NiIn3AuAg (I4/mmm)

NiIn3AuAg was derived from NiAu4Ag (P4/mmm) by replacing 75% of the Au by In in an ordered pattern.

Method
We optimised the atoms and lattice with plane-wave r2SCAN in VASP, keeping the symmetry. For comparison we relaxed it with PBEsol (VASP) and the machine-learned potential PET-OMat-S.

Computing times, on virtual CPUs of a shared Intel Xeon server
Method | k-points | One run
r2SCAN (VASP) | 8×8×8 | 3.7 min on 16 CPUs
PBEsol (VASP) | 8×8×8 | 2.3 min on 8 CPUs
PET-OMat-S | n/a | under 1 s on 1 CPU
One run is the wall time to compute the 12-atom cell from scratch, at fixed geometry with those k-points, plus any analysis of its bands, orbitals and charges, which differs between methods.

A machine-learned potential finds that this structure, once disturbed, distorts and gains at least 20 meV per atom. The properties listed below are for a state with no moment on Ni. The density of states is a broadened average over interpolated bands, and can be 20% or more from the value at the Fermi level itself.

Structure
The crystal is tetragonal (I4/mmm). Its primitive cell in extended XYZ format, in Å:
12
Lattice="-3.0265 3.0265 0 -3.0265 -3.0265 0 3.0265 0 12.4669" pbc="T T T"
Ni 0 0 0
Ni -3.026 0 0
Ag -1.513 -1.513 6.233
Ag -1.513 1.513 6.233
In 0 0 4.016
In -3.026 0 4.016
In 0 0 8.451
In -3.026 0 8.451
In -1.513 -1.513 1.484
In -1.513 -1.513 10.983
Au -1.513 1.513 1.766
Au -1.513 1.513 10.701

Stability
At 0 K, PET-OMat-S finds it unstable against strain.

Properties
Formation energy (eV/atom): r2SCAN gives −0.009, PBEsol gives −0.019, PET-OMat-S gives −0.014
Volume per atom (Å³): r2SCAN gives 19.03, PBEsol gives 18.51, PET-OMat-S gives 19.72
Density of states within 0.4 eV of E_F (states/eV per atom): r2SCAN gives 0.41, PBEsol gives 0.43

It has no band gap in r2SCAN.